Relaxed structures: CoTi2Se4

The outermost plane of Se on both faces of a (110) film of CoTi2Se4 was replaced by S or Te. The film has 21 atoms in its cell. They relaxed, at the in-plane lattice that an earlier step gave it.

A (110) film of CoTi2Se4, about 10 Å thick, spin-polarized, relaxed in PBEsol:
21
Lattice="5.9995 0.0011 0 -2.9216 6.0104 0 0 0 22.2438" pbc="T T F"
Se -2.035 5.263 6.449
Se 1.766 2.494 6.97
Ti -0.073 4.028 7.308
Co 0.115 1.042 7.834
Se 1.034 5.973 8.167
Ti 2.916 4.327 8.584
Se -1.057 2.785 9.078
Se 0.978 0.265 9.845
Ti 0.108 4.865 10.341
Se 2.018 3.243 10.677
Co 0 2.031 11.122
Se 3.982 0.819 11.566
Ti 2.97 5.208 11.903
Se -0.977 3.796 12.399
Se 1.057 1.276 13.166
Ti 0.163 5.746 13.66
Se 2.045 4.1 14.077
Co -0.114 3.019 14.41
Ti 0.073 0.033 14.936
Se 4.234 1.568 15.274
Se -0.886 4.808 15.795

A (110) film of CoTi2Se4, about 10 Å thick, with S for the outermost Se, spin-polarized, relaxed in PBEsol:
21
Lattice="5.9995 0.0011 0 -2.9216 6.0104 0 0 0 22.3456" pbc="T T F"
S -1.995 5.263 6.669
Se 1.75 2.518 7.002
Ti -0.118 4.042 7.353
Co 0.142 0.992 7.851
Se 1.021 5.97 8.218
Ti 2.915 4.329 8.593
Se -1.057 2.772 9.123
Se 0.98 0.269 9.9
Ti 0.107 4.861 10.397
Se 2.024 3.252 10.716
Co 0 2.031 11.173
Se 3.976 0.81 11.629
Ti 2.971 5.211 11.949
Se -0.979 3.792 12.445
Se 1.058 1.289 13.223
Ti 0.163 5.743 13.753
Se 2.057 4.103 14.127
Co -0.141 3.07 14.495
Ti 0.119 0.02 14.992
Se 4.25 1.545 15.343
S -0.926 4.809 15.677
